Relaxed structures: V3PtN

In V3PtN, one N atom in 7 was replaced by H or C. All runs used one cell of 35 atoms, in which the atoms and the lattice relaxed.

V3PtN (Pm-3m), relaxed in r2SCAN:
{"group": "Pm-3m", "cell": {"a": 3.91}, "sites": [["N", "1b", 0.5, 0.5, 0.5], ["Pt", "1a", 0, 0, 0], ["V", "3c", 0, 0.5, 0.5]]}

V3PtN (started in Pm-3m), relaxed in HISS:
{"group": "R-3m", "cell": {"a": 5.467, "c": 6.699}, "sites": [["N", "3b", 0, 0, 0.5], ["Pt", "3a", 0, 0, 0], ["V", "9e", 0, 0.5, 0]]}

H substituting for N in V3PtN (Pm-3m), 1 in 7, relaxed in r2SCAN:
{"group": "R-3", "cell": {"a": 14.587, "c": 6.749}, "sites": [["H", "3b", 0, 0, 0.5], ["N", "18f", 0.047, 0.2364, 0.1699], ["Pt", "3a", 0, 0, 0], ["Pt", "18f", 0.0479, 0.239, 0.6678], ["V", "9e", 0, 0.5, 0], ["V", "18f", 0.0235, 0.116, 0.3383], ["V", "18f", 0.024, 0.6185, 0.3293], ["V", "18f", 0.071, 0.858, 0.9996]]}

H substituting for N in V3PtN (Pm-3m), 1 in 7, relaxed in PBEsol:
{"group": "R-3", "cell": {"a": 14.502, "c": 6.715}, "sites": [["H", "3b", 0, 0, 0.5], ["N", "18f", 0.0471, 0.2365, 0.1696], ["Pt", "3a", 0, 0, 0], ["Pt", "18f", 0.0478, 0.2383, 0.6671], ["V", "9e", 0, 0.5, 0], ["V", "18f", 0.0234, 0.1166, 0.3371], ["V", "18f", 0.0238, 0.6186, 0.3302], ["V", "18f", 0.0711, 0.8577, 0.9998]]}

H substituting for N in V3PtN (Pm-3m), 1 in 7, relaxed in HSE06:
{"group": "R-3", "cell": {"a": 14.488, "c": 6.709}, "sites": [["H", "3b", 0, 0, 0.5], ["N", "18f", 0.0469, 0.2365, 0.1702], ["Pt", "3a", 0, 0, 0], ["Pt", "18f", 0.0484, 0.2397, 0.6697], ["V", "9e", 0, 0.5, 0], ["V", "18f", 0.0232, 0.1153, 0.3397], ["V", "18f", 0.0247, 0.6187, 0.3254], ["V", "18f", 0.0707, 0.8585, 0.9994]]}

H substituting for N in V3PtN (Pm-3m), 1 in 7, relaxed in HISS (doubtful: the cells may differ in a second way, such as a distortion that only some of them made, so their differences needn't come from the stated change):
{"group": "R-3", "cell": {"a": 14.321, "c": 6.879}, "sites": [["H", "3b", 0, 0, 0.5], ["N", "18f", 0.0404, 0.2332, 0.1766], ["Pt", "3a", 0, 0, 0], ["Pt", "18f", 0.0462, 0.2422, 0.6728], ["V", "9e", 0, 0.5, 0], ["V", "18f", 0.0211, 0.1085, 0.3381], ["V", "18f", 0.0239, 0.6094, 0.3123], ["V", "18f", 0.08, 0.8667, 0.9961]]}

C substituting for N in V3PtN (Pm-3m), 1 in 7, relaxed in r2SCAN:
{"group": "R-3", "cell": {"a": 14.65, "c": 6.776}, "sites": [["C", "3b", 0, 0, 0.5], ["N", "18f", 0.0479, 0.2388, 0.1653], ["Pt", "3a", 0, 0, 0], ["Pt", "18f", 0.0476, 0.2377, 0.6662], ["V", "9e", 0, 0.5, 0], ["V", "18f", 0.0238, 0.6194, 0.3348], ["V", "18f", 0.024, 0.1198, 0.3319], ["V", "18f", 0.0716, 0.8566, 0.0001]]}

C substituting for N in V3PtN (Pm-3m), 1 in 7, relaxed in PBEsol:
{"group": "R-3", "cell": {"a": 14.562, "c": 6.742}, "sites": [["C", "3b", 0, 0, 0.5], ["N", "18f", 0.0479, 0.2388, 0.1653], ["Pt", "3a", 0, 0, 0], ["Pt", "18f", 0.0476, 0.2378, 0.6663], ["V", "9e", 0, 0.5, 0], ["V", "18f", 0.0238, 0.6194, 0.3345], ["V", "18f", 0.024, 0.1199, 0.332], ["V", "18f", 0.0715, 0.8567, 0.0001]]}

C substituting for N in V3PtN (Pm-3m), 1 in 7, relaxed in HSE06:
{"group": "R-3", "cell": {"a": 14.546, "c": 6.735}, "sites": [["C", "3b", 0, 0, 0.5], ["N", "18f", 0.0486, 0.2395, 0.1638], ["Pt", "3a", 0, 0, 0], ["Pt", "18f", 0.0473, 0.236, 0.6645], ["V", "9e", 0, 0.5, 0], ["V", "18f", 0.0235, 0.6202, 0.3383], ["V", "18f", 0.0243, 0.1205, 0.3308], ["V", "18f", 0.0717, 0.8555, 0.9992]]}
